Computed properties of Zr2CoNiIn (Cmmm)

The starting structure is that of Zr2Co2In (P4/mbm), with half of the Co replaced by Ni in one ordered arrangement.

We optimised the atoms and lattice with plane-wave PBEsol in VASP, keeping the symmetry. For comparison we relaxed it with the machine-learned potential PET-OMat-S.

Computing times, on virtual CPUs of a shared server
Method | k-points | One run
PBEsol (VASP) | 5×5×10 | 4.5 min on 2 CPUs
PET-OMat-S | n/a | under 1 s on 1 CPU
One run is the wall time to compute the 10-atom cell from scratch, at fixed geometry with those k-points, plus any analysis of its bands, orbitals and charges, which differs between methods.

The density of states is a broadened average over interpolated bands, and can be 20% or more from the value at the Fermi level itself. The properties listed below are for a state with no moment on Co or Ni.

Method | Formation energy (eV/atom) | Volume per atom (Å³) | Bulk modulus (GPa) | Density of states at E_F (states/eV per atom)
PBEsol | −0.490 | 16.57 | n/a | 0.71
PET-OMat-S | −0.456 | 17.22 | 128 | n/a

It has no band gap in PBEsol, and the states at the Fermi level are mainly Zr d and Co d.

At 0 K, PET-OMat-S finds no imaginary vibration in a supercell of 40 atoms.

data_Zr2CoNiIn
_symmetry_space_group_name_H-M 'Cmmm'
_symmetry_Int_Tables_number 65
_cell_length_a 10.069
_cell_length_b 10.162
_cell_length_c 3.239
_cell_angle_alpha 90
_cell_angle_beta 90
_cell_angle_gamma 90
loop_
_atom_site_label
_atom_site_fract_x
_atom_site_fract_y
_atom_site_fract_z
Co1 0.3731 0 0
Ni1 0 0.1237 0
Zr1 0.1733 0 0.5
Zr2 0 0.3364 0.5
In1 0.25 0.25 0